Relaxed structures: WMoSe4

In WMoSe4, one Se atom in 24 (site 1 of 4) was replaced by P, As or Br. All runs used one cell of 36 atoms, in which the atoms and the lattice relaxed.

P substituting for Se (site 1 of 4) in WMoSe4 (P-3m1), 1 in 24, relaxed in PBE+D3(BJ) (VASP):
{"group": "P31m", "cell": {"a": 5.682, "c": 25.285}, "sites": [["Mo", "1a", 0, 0, 0.6273], ["Mo", "2b", "1/3", "2/3", 0.6279], ["Mo", "3c", 0, 0.6667, 0.3762], ["P", "1a", 0, 0, 0.8105], ["Se", "1a", 0, 0, 0.31], ["Se", "1a", 0, 0, 0.4425], ["Se", "1a", 0, 0, 0.9391], ["Se", "2b", "1/3", "2/3", 0.31], ["Se", "2b", "1/3", "2/3", 0.4425], ["Se", "2b", "1/3", "2/3", 0.8055], ["Se", "2b", "1/3", "2/3", 0.9377], ["Se", "3c", 0, 0.6659, 0.5614], ["Se", "3c", 0, 0.6665, 0.0573], ["Se", "3c", 0, 0.6667, 0.1908], ["Se", "3c", 0, 0.6693, 0.6938], ["W", "1a", 0, 0, 0.124], ["W", "2b", "1/3", "2/3", 0.1241], ["W", "3c", 0, 0.6718, 0.871]]}

As substituting for Se (site 1 of 4) in WMoSe4 (P-3m1), 1 in 24, spin-polarized, relaxed in PBE+D3(BJ) (VASP):
{"group": "P31m", "cell": {"a": 5.687, "c": 25.324}, "sites": [["As", "1a", 0, 0, 0.8058], ["Mo", "1a", 0, 0, 0.6266], ["Mo", "2b", "1/3", "2/3", 0.627], ["Mo", "3c", 0, 0.6667, 0.3759], ["Se", "1a", 0, 0, 0.3098], ["Se", "1a", 0, 0, 0.442], ["Se", "1a", 0, 0, 0.9393], ["Se", "2b", "1/3", "2/3", 0.3098], ["Se", "2b", "1/3", "2/3", 0.442], ["Se", "2b", "1/3", "2/3", 0.8069], ["Se", "2b", "1/3", "2/3", 0.9395], ["Se", "3c", 0, 0.6662, 0.5607], ["Se", "3c", 0, 0.6667, 0.191], ["Se", "3c", 0, 0.6667, 0.0579], ["Se", "3c", 0, 0.6685, 0.6928], ["W", "1a", 0, 0, 0.1244], ["W", "2b", "1/3", "2/3", 0.1244], ["W", "3c", 0, 0.668, 0.8727]]}

Br substituting for Se (site 1 of 4) in WMoSe4 (P-3m1), 1 in 24, spin-polarized, relaxed in PBE+D3(BJ) (VASP):
{"group": "P31m", "cell": {"a": 5.67, "c": 25.553}, "sites": [["Br", "1a", 0, 0, 0.806], ["Mo", "1a", 0, 0, 0.6242], ["Mo", "2b", "1/3", "2/3", 0.6242], ["Mo", "3c", 0, 0.6668, 0.3753], ["Se", "1a", 0, 0, 0.3097], ["Se", "1a", 0, 0, 0.441], ["Se", "1a", 0, 0, 0.94], ["Se", "2b", "1/3", "2/3", 0.3097], ["Se", "2b", "1/3", "2/3", 0.441], ["Se", "2b", "1/3", "2/3", 0.8076], ["Se", "2b", "1/3", "2/3", 0.9426], ["Se", "3c", 0, 0.6664, 0.69], ["Se", "3c", 0, 0.6666, 0.1919], ["Se", "3c", 0, 0.6667, 0.5585], ["Se", "3c", 0, 0.667, 0.0595], ["W", "1a", 0, 0, 0.1257], ["W", "2b", "1/3", "2/3", 0.1256], ["W", "3c", 0, 0.6572, 0.8754]]}
